Relaxed structures: Mo2AsS2

One point defect at a time was put into Mo2AsS2: As vacancy; S-on-As antisite. The perfect cell has 30 atoms. Its lattice was held, and the atoms relaxed.

Mo2AsS2 (P-1), relaxed in r2SCAN:
{"group": "P-1", "cell": {"a": 3.2, "b": 6.324, "c": 8.764, "alpha": 76.67, "beta": 90.0, "gamma": 90.0}, "sites": [["As", "2i", 0.2504, 0.0144, 0.6537], ["Mo", "2i", 0.2496, 0.8915, 0.1229], ["Mo", "2i", 0.2505, 0.6767, 0.5139], ["S", "2i", 0.2499, 0.5026, 0.3022], ["S", "2i", 0.2504, 0.2661, 0.0168]]}

Mo2AsS2 (P-1), relaxed in PBEsol:
{"group": "P-1", "cell": {"a": 3.162, "b": 6.302, "c": 8.556, "alpha": 76.35, "beta": 90.0, "gamma": 90.0}, "sites": [["As", "2i", 0.2502, 0.99, 0.3479], ["Mo", "2i", 0.2498, 0.1134, 0.8727], ["Mo", "2i", 0.2504, 0.3215, 0.4872], ["S", "2i", 0.2498, 0.4981, 0.7018], ["S", "2i", 0.2502, 0.7357, 0.978]]}

A neutral As vacancy in Mo2AsS2 (P-1), 30-atom cell, relaxed in r2SCAN:
29
Lattice="-6.3237 3.2004 -0.0067 6.3237 6.4008 0.0067 2.0303 -3.2004 -8.5254" pbc="T T T"
S 0.288 -0.796 -8.438
S 0.303 2.439 -8.347
S 6.619 2.362 -8.339
Mo 2.443 -0.824 -7.552
Mo 2.479 2.449 -7.476
Mo 2.465 5.579 -7.443
S -1.764 2.391 -5.946
S 4.609 2.407 -5.938
S 4.589 5.603 -5.949
As 1.417 3.948 -5.556
As 1.437 7.24 -5.56
As 1.435 0.823 -5.534
Mo -0.998 0.774 -4.391
Mo -0.985 4.01 -4.391
Mo 5.344 4.025 -4.351
Mo 3.064 2.347 -4.212
Mo 3.038 5.615 -4.164
Mo -3.261 2.42 -4.116
As 0.611 -0.682 -2.926
As 0.612 5.483 -2.939
S -2.5 0.782 -2.589
S -2.49 4.031 -2.579
S 3.752 3.977 -2.602
Mo -0.457 7.201 -1.067
Mo -0.506 0.705 -1.007
Mo -0.49 4.098 -1.001
S -4.641 3.971 -0.18
S 1.69 4.017 -0.152
S 1.707 7.217 -0.17

A neutral As vacancy in Mo2AsS2 (P-1), 30-atom cell, relaxed in PBEsol:
29
Lattice="-6.3019 3.1624 -0.0048 6.3019 6.3248 0.0048 2.0256 -3.1624 -8.3124" pbc="T T T"
S 0.286 -0.788 -8.171
S 6.607 2.339 -8.1
S 0.315 2.403 -8.108
Mo 2.46 -0.801 -7.31
Mo 2.504 2.41 -7.265
Mo 2.484 5.509 -7.227
S -1.744 2.369 -5.837
S 4.586 2.373 -5.815
S 4.592 5.538 -5.831
As 1.398 0.821 -5.403
As 1.377 3.907 -5.404
As 1.404 7.13 -5.407
Mo -0.981 0.78 -4.279
Mo -0.979 3.954 -4.272
Mo 5.34 3.968 -4.241
Mo 3.03 2.357 -4.104
Mo 3.023 5.533 -4.063
Mo -3.265 2.382 -4.035
As 0.638 -0.683 -2.867
As 0.638 5.427 -2.875
S -2.503 0.776 -2.496
S 3.75 3.935 -2.493
S -2.511 3.982 -2.49
Mo -0.463 7.115 -1.068
Mo -0.516 0.715 -1.009
Mo -0.509 4.027 -1.01
S -4.621 3.93 -0.206
S 1.687 3.962 -0.202
S 1.713 7.133 -0.205

A neutral S-on-As antisite in Mo2AsS2 (P-1), 30-atom cell, relaxed in r2SCAN:
30
Lattice="-6.3237 3.2004 -0.0067 6.3237 6.4008 0.0067 2.0303 -3.2004 -8.5254" pbc="T T T"
S 0.353 -0.796 -8.49
S 0.304 2.4 -8.355
S 6.63 2.397 -8.339
Mo 2.467 -0.805 -7.554
Mo 2.473 2.403 -7.467
Mo 2.477 5.602 -7.465
S 4.568 5.601 -5.965
S -1.692 2.398 -5.874
S 4.516 2.405 -5.934
As 1.434 0.712 -5.587
As 1.413 4.029 -5.596
As 1.431 7.26 -5.58
Mo 5.297 4.007 -4.384
Mo -0.961 0.682 -4.337
Mo -0.981 4.112 -4.341
Mo 2.971 2.339 -4.172
Mo 3.029 5.665 -4.168
Mo -3.231 2.392 -4.1
S 0.457 2.396 -2.957
As 0.635 -0.832 -2.923
As 0.623 5.637 -2.947
S -2.521 0.766 -2.55
S -2.541 4.037 -2.556
S 3.746 3.998 -2.614
Mo -0.424 0.687 -1.069
Mo -0.42 4.118 -1.081
Mo -0.452 7.199 -1.022
S -4.589 3.982 -0.169
S 1.729 4.02 -0.158
S 1.714 7.2 -0.128

A neutral S-on-As antisite in Mo2AsS2 (P-1), 30-atom cell, relaxed in PBEsol:
30
Lattice="-6.3019 3.1624 -0.0048 6.3019 6.3248 0.0048 2.0256 -3.1624 -8.3124" pbc="T T T"
S 0.346 -0.791 -8.205
S 0.309 2.368 -8.126
S 6.614 2.375 -8.106
Mo 2.489 -0.793 -7.313
Mo 2.487 2.374 -7.262
Mo 2.491 5.532 -7.253
S -1.703 2.372 -5.789
S 4.504 2.374 -5.803
S 4.566 5.533 -5.839
As 1.397 0.737 -5.444
As 1.38 3.972 -5.442
As 1.393 7.152 -5.43
Mo 5.298 3.955 -4.263
Mo -0.952 0.716 -4.234
Mo -0.973 4.025 -4.232
Mo 3.014 5.571 -4.059
Mo 2.953 2.34 -4.046
Mo -3.245 2.366 -4.017
As 0.661 -0.813 -2.873
S 0.483 2.371 -2.884
As 0.65 5.558 -2.888
S -2.525 0.767 -2.463
S -2.544 3.976 -2.461
S 3.746 3.955 -2.495
Mo -0.435 0.713 -1.074
Mo -0.435 4.029 -1.083
Mo -0.461 7.117 -1.042
S -4.569 3.933 -0.194
S 1.729 3.972 -0.191
S 1.716 7.116 -0.175
